Crystal record: YVIr2Sb2 (Pmn21)

YVIr2Sb2 was built from YNbIr2Sb2 (Pmn21) by replacing Nb by V.

How was it computed?
VASP relaxed the cell in HSE06, with PBE PAW potentials (V_sv, Y_sv, Sb_GW, Ir), a 500 eV cutoff, Gaussian smearing of 0.02 eV, 25% exact exchange screened at 0.2 1/Å, and energies, forces and stresses corrected to twice the k-points along each axis by r2SCAN's change. A copy was also relaxed with r2SCAN (VASP) and the machine-learned potential PET-MAD-S 1.6.

Computing times, on virtual CPUs of a shared Intel Xeon server
Method | k-points | One run
HSE06 (VASP) | 4×2×3 | 22 min on 16 CPUs
r2SCAN (VASP) | 6×3×4 | 5.3 min on 2 CPUs
r2SCAN+rVV10 (VASP) | 6×3×4 | 14 min on 1 CPU
mBEEF (VASP) | 6×3×4 | 11 min on 1 CPU
r2SCAN0 (VASP) | 3×2×2 | 9.8 min on 8 CPUs
PET-MAD-S 1.6 | n/a | under 1 s on 1 CPU
One run is the wall time to compute the 12-atom cell from scratch, at fixed geometry with those k-points, plus any analysis of its bands, orbitals and charges, which differs between methods. Semilocal runs correct the energies, forces and stresses of HSE06 (VASP) for a coarse k-mesh, and a single run's time leaves them out.

Spin-orbit coupling is left out of the properties listed below, though the crystal holds Ir and Sb. The HSE06 k-mesh is coarse, which can put its gap about 0.05 eV off.

What does the calculation predict?
Method | Band gap (eV) | Formation energy (eV/atom) | Volume per atom (Å³) | Bulk modulus (GPa)
HSE06 | 1.17 | −0.888 | 20.46 | n/a
r2SCAN | 0.52 | −0.787 | 20.80 | n/a
PET-MAD-S 1.6 | n/a | −0.694 | 20.99 | 125

In HSE06 the gap is indirect. r2SCAN0 typically makes a semiconductor's gap 0.7 eV too wide. The hybrid r2SCAN0 in the program VASP disagrees on the band gap, giving 2.03 eV.

What is known of its stability?
At 0 K, PET-MAD-S 1.6 finds no imaginary vibration in a supercell of 48 atoms.

Where are the atoms?
The crystal is orthorhombic (Pmn21). Its primitive cell in POSCAR format:
YVIr2Sb2
1.0
4.4457 0 0
0 8.8269 0
0 0 6.2556
Y V Sb Ir
2 2 4 4
Direct
0 0.1248 0.0051
0.5 0.8752 0.5051
0 0.6168 0.9808
0.5 0.3832 0.4808
0 0.131 0.5102
0.5 0.869 0.0102
0 0.6239 0.469
0.5 0.3761 0.969
0 0.3934 0.724
0.5 0.6066 0.224
0 0.8408 0.7762
0.5 0.1592 0.2762